Relaxed structures: LuScCu2O2Se2

In LuScCu2O2Se2, a fraction x of the Se atoms was replaced by S. Every composition used one cell of 16 atoms with 4 of these sites, and the atoms and the lattice relaxed.

Lu2Sc2Cu4O4Se3S (I4mm), unstable to distortion according to a learned potential, relaxed in PBEsol (GPAW):
{"group": "I4mm", "cell": {"a": 5.246, "c": 16.992}, "sites": [["Cu", "8c", 0.2458, 0.2458, 0.1932], ["Lu", "2a", 0, 0, 0.0007], ["Lu", "2a", 0, 0, 0.5008], ["O", "8c", 0.2497, 0.2497, 0.4329], ["S", "2a", 0, 0, 0.2805], ["Sc", "4b", 0, 0.5, 0.3769], ["Se", "2a", 0, 0, 0.7847], ["Se", "4b", 0, 0.5, 0.0925]]}

LuScCu2O2SeS (Imm2), unstable to distortion according to a learned potential, relaxed in PBEsol (GPAW):
{"group": "Imm2", "cell": {"a": 5.222, "b": 5.233, "c": 16.76}, "sites": [["Cu", "8e", 0.2491, 0.2586, 0.3107], ["Lu", "2a", 0, 0, 0.496], ["Lu", "2a", 0, 0, 0.9961], ["O", "8e", 0.2495, 0.2499, 0.5652], ["S", "2a", 0, 0, 0.7204], ["S", "2b", 0, 0.5, 0.4058], ["Sc", "2b", 0, 0.5, 0.1222], ["Sc", "2b", 0, 0.5, 0.6224], ["Se", "2a", 0, 0, 0.2161], ["Se", "2b", 0, 0.5, 0.9075]]}

Lu2Sc2Cu4O4SeS3 (I4mm), unstable to distortion according to a learned potential, relaxed in PBEsol (GPAW):
{"group": "I4mm", "cell": {"a": 5.21, "c": 16.533}, "sites": [["Cu", "8c", 0.2456, 0.2456, 0.1938], ["Lu", "4b", 0, 0.5, 0.0029], ["O", "8c", 0.2498, 0.2498, 0.9326], ["S", "2a", 0, 0, 0.0949], ["S", "4b", 0, 0.5, 0.2807], ["Sc", "2a", 0, 0, 0.3745], ["Sc", "2a", 0, 0, 0.8743], ["Se", "2a", 0, 0, 0.5933]]}

LuScCu2O2S2 (P4mm), relaxed in r2SCAN (VASP):
{"group": "P4mm", "cell": {"a": 3.694, "c": 8.288}, "sites": [["Cu", "2c", 0, 0.5, 0.3795], ["Lu", "1b", 0.5, 0.5, 0.0112], ["O", "2c", 0, 0.5, 0.8696], ["S", "1a", 0, 0, 0.1912], ["S", "1b", 0.5, 0.5, 0.557], ["Sc", "1a", 0, 0, 0.7523]]}

LuScCu2O2S2 (P4mm), relaxed in PBEsol (GPAW):
{"group": "P4mm", "cell": {"a": 3.667, "c": 8.158}, "sites": [["Cu", "2c", 0, 0.5, 0.3791], ["Lu", "1a", 0, 0, 0.0129], ["O", "2c", 0, 0.5, 0.8693], ["S", "1a", 0, 0, 0.5599], ["S", "1b", 0.5, 0.5, 0.1896], ["Sc", "1b", 0.5, 0.5, 0.7508]]}
